Computed properties of Pb2B2SiO7 (P-421m)

This crystal was derived from Ca2B2SiO7 (P-421m) by replacing Ca by Pb.

Method
Structure relaxed by r2SCAN in the program VASP. Also run on that structure: the hybrid HSE06 (VASP). Relaxed separately: PBEsol (VASP).

Computing times, on virtual CPUs of a shared Intel Xeon server
Method | k-points | One run
r2SCAN (VASP) | 3×3×5 | not given
r2SCAN (GPAW) | 3×3×5 | 22 min on 8 CPUs
PBEsol (VASP) | 3×3×5 | not given
SCAN (VASP) | 3×3×5 | not given
DD-r2SCANH (VASP) | 2×2×3 | not given
HSE06 (VASP) | 2×2×3 | not given
HSE06+BSE (VASP) | 3×3×5 | not given
One run is the wall time to compute the 24-atom cell from scratch, at fixed geometry with those k-points, plus any analysis of its bands, orbitals and charges, which differs between methods. One run of DD-r2SCANH (VASP) leaves out the run for its permittivity. The time of a method with +BSE in its name includes its semilocal bands and screening, but not the run whose gap it borrows.

Spin-orbit coupling is left out of the properties listed below, though the crystal holds Pb.

Structure
data_Pb2B2SiO7
_symmetry_space_group_name_H-M 'P-421m'
_symmetry_Int_Tables_number 113
_cell_length_a 7.238
_cell_length_b 7.238
_cell_length_c 5.3
_cell_angle_alpha 90
_cell_angle_beta 90
_cell_angle_gamma 90
loop_
_atom_site_label
_atom_site_fract_x
_atom_site_fract_y
_atom_site_fract_z
B1 0.1318 0.3682 0.0306
O1 0 0.5 0.1318
O2 0.6464 0.1464 0.231
O3 0.0797 0.1773 0.1629
Si1 0 0 0
Pb1 0.3386 0.1614 0.4812

Si has 4 O at 1.65 Å; B has 4 O at 1.39 to 1.59 Å; Pb has 8 O at 2.49 to 2.82 Å.

Properties
Property | Method and value
Band gap (eV) | r2SCAN gives 3.33, HSE06 gives 4.15, PBEsol gives 2.98
Formation energy (eV/atom) | r2SCAN gives −2.260, PBEsol gives −2.155
Volume per atom (Å³) | r2SCAN gives 11.57, PBEsol gives 11.49
Harmonic-mean electron mass (m_e) | r2SCAN gives 1.032, PBEsol gives 1.073
Harmonic-mean hole mass (m_e) | r2SCAN gives 1.84, PBEsol gives 1.86

In r2SCAN the gap is indirect; the valence edge is mainly O p and Pb s; the conduction edge is mainly Pb p and O p. Excitons were added by the Bethe-Salpeter equation (HSE06+BSE, in VASP), on PBEsol bands moved rigidly to the gap of HSE06. In tests, such excitons' binding energies lay up to 35% above those of published calculations. The ions are held still. In a polar crystal their screening weakens the real binding, at times severalfold if it is well under 1 eV. The equation's k-mesh and limited bands can put its refractive index 5% off, or 10% near the absorption edge. HSE06's gap is often 1 to 3 eV too narrow in a wide-gap crystal, and about 1 eV in a thin film, which puts the excitons too low by as much, and an index up to 15% too high. In HSE06+BSE, the lowest direct exciton's binding energy is 0.60 eV and the mean refractive index at 589 nm is 2.25. The binding energy counts from the smallest direct gap, and that exciton is dark or weak.

Stability
At 0 K, the machine-learned potential SevenNet-0 finds no imaginary vibration in a supercell of 48 atoms.